Relaxed structures: BaSrCaFeO6

In BaSrCaFeO6, every Ba atom was replaced by Be, Mg or Ra. Each began in the structure of BaSrCaFeO6, and the atoms and the lattice relaxed within its symmetry.

BaSrCaFeO6 (F-43m), spin-polarized, relaxed in r2SCAN (our DFT code):
{"group": "F-43m", "cell": {"a": 8.14}, "sites": [["Ba", "4a", 0, 0, 0], ["Ca", "4c", 0.25, 0.25, 0.25], ["Fe", "4d", 0.25, 0.25, 0.75], ["O", "24g", 0.0248, 0.25, 0.75], ["Sr", "4b", 0, 0, 0.5]]}

BaSrCaFeO6 (F-43m), spin-polarized, relaxed in PBEsol (our DFT code):
{"group": "F-43m", "cell": {"a": 8.087}, "sites": [["Ba", "4a", 0, 0, 0], ["Ca", "4c", 0.25, 0.25, 0.25], ["Fe", "4d", 0.25, 0.25, 0.75], ["O", "24g", 0.0241, 0.25, 0.75], ["Sr", "4b", 0, 0, 0.5]]}

BaSrCaFeO6 (F-43m), spin-polarized, relaxed in OFR2 (VASP):
{"group": "F-43m", "cell": {"a": 8.11}, "sites": [["Ba", "4a", 0, 0, 0], ["Ca", "4c", 0.25, 0.25, 0.25], ["Fe", "4d", 0.25, 0.25, 0.75], ["O", "24g", 0.0238, 0.25, 0.75], ["Sr", "4b", 0, 0, 0.5]]}

BeSrCaFeO6 (F-43m), spin-polarized, relaxed in PBEsol (our DFT code):
{"group": "F-43m", "cell": {"a": 7.878}, "sites": [["Be", "4a", 0, 0, 0], ["Ca", "4c", 0.25, 0.25, 0.25], ["Fe", "4d", 0.25, 0.25, 0.75], ["O", "24g", 0.0226, 0.25, 0.75], ["Sr", "4b", 0, 0, 0.5]]}

BeSrCaFeO6 (F-43m), spin-polarized, relaxed in OFR2 (VASP):
{"group": "F-43m", "cell": {"a": 7.912}, "sites": [["Be", "4a", 0, 0, 0], ["Ca", "4c", 0.25, 0.25, 0.25], ["Fe", "4d", 0.25, 0.25, 0.75], ["O", "24g", 0.0225, 0.25, 0.75], ["Sr", "4b", 0, 0, 0.5]]}

MgSrCaFeO6 (F-43m), spin-polarized, relaxed in PBEsol (our DFT code):
{"group": "F-43m", "cell": {"a": 7.911}, "sites": [["Ca", "4c", 0.25, 0.25, 0.25], ["Fe", "4d", 0.25, 0.25, 0.75], ["Mg", "4a", 0, 0, 0], ["O", "24g", 0.0224, 0.25, 0.75], ["Sr", "4b", 0, 0, 0.5]]}

MgSrCaFeO6 (F-43m), spin-polarized, relaxed in OFR2 (VASP):
{"group": "F-43m", "cell": {"a": 7.931}, "sites": [["Ca", "4c", 0.25, 0.25, 0.25], ["Fe", "4d", 0.25, 0.25, 0.75], ["Mg", "4a", 0, 0, 0], ["O", "24g", 0.0221, 0.25, 0.75], ["Sr", "4b", 0, 0, 0.5]]}

RaSrCaFeO6 (F-43m), spin-polarized, relaxed in PBEsol (our DFT code):
{"group": "F-43m", "cell": {"a": 8.144}, "sites": [["Ca", "4c", 0.25, 0.25, 0.25], ["Fe", "4d", 0.25, 0.25, 0.75], ["O", "24g", 0.0247, 0.25, 0.75], ["Ra", "4a", 0, 0, 0], ["Sr", "4b", 0, 0, 0.5]]}

RaSrCaFeO6 (F-43m), spin-polarized, relaxed in OFR2 (VASP):
{"group": "F-43m", "cell": {"a": 8.168}, "sites": [["Ca", "4c", 0.25, 0.25, 0.25], ["Fe", "4d", 0.25, 0.25, 0.75], ["O", "24g", 0.0245, 0.25, 0.75], ["Ra", "4a", 0, 0, 0], ["Sr", "4b", 0, 0, 0.5]]}
